Crystal record: Ba3Os2RuRh3P6 (F222)

This crystal was derived from BaRuRhP2 (I-4m2) by replacing 66.7% of the Ru by Os in an ordered pattern.

We optimised the atoms and lattice with plane-wave r2SCAN in our DFT code, keeping the symmetry. For comparison we relaxed it with the hybrid HSE06 (our DFT code) and PBEsol (our DFT code).

Computing times, on virtual CPUs of a shared AMD EPYC server
Method | k-points | One run
r2SCAN (our DFT code) | 7×7×7 | 2.9 min on 2 CPUs
r2SCAN (VASP) | 7×7×7 | not given
PBEsol (our DFT code) | 7×7×7 | 3.1 min on 1 CPU
r2SCAN+SOC (our DFT code) | 7×7×7 | 2.9 min on 6 CPUs
HSE06 (our DFT code) | 7×7×7 | 2.1 min on 16 CPUs
HSEsol (our DFT code) | 7×7×7 | 2.1 min on 16 CPUs
One run is the wall time to compute the 15-atom cell from scratch, at fixed geometry with those k-points, plus any analysis of its bands, orbitals and charges, which differs between methods.

The formation energy's elemental references include orthorhombic P. HSE06 tends to make a metal's bands too wide and its moments too large, so a GGA is often nearer to measurement. The density of states is a broadened average over interpolated bands, and can be 20% or more from the value at the Fermi level itself. The k-mesh alone can make changes of about 3% in the density of states, so its trend here is hardly resolved.

The crystal is orthorhombic (F222). Its primitive cell in extended XYZ format, in Å:
15
Lattice="-3.9883 -3.9883 0 -1.9941 -1.9941 6.2967 -7.9766 3.9883 0" pbc="T T T"
P -11.958 0 4.352
P -7.984 -3.988 4.352
P -7.977 0 4.359
P -5.982 1.994 1.938
P -9.971 1.987 1.945
P -5.982 -1.987 1.945
Os -9.972 0.001 3.148
Os -5.981 -0.001 3.148
Ru -5.982 -3.988 3.148
Rh -7.979 1.997 3.148
Rh -3.988 -1.994 3.148
Rh -7.974 -1.997 3.148
Ba -7.976 3.987 0
Ba -3.989 0.001 0
Ba -7.977 0 0

At 0 K, PBEsol finds no imaginary vibration at the zone centre.

Formation energy (eV/atom): r2SCAN gives −1.052, HSE06 gives −1.086, PBEsol gives −0.963
Volume per atom (Å³): r2SCAN gives 20.03, HSE06 gives 19.76, PBEsol gives 19.40
Bulk modulus (GPa): PBEsol gives 103
Density of states within 0.4 eV of E_F (states/eV per atom): r2SCAN gives 0.36, HSE06 gives 0.29, PBEsol gives 0.40

It has no band gap in r2SCAN. It has none in HSE06 or HSEsol either.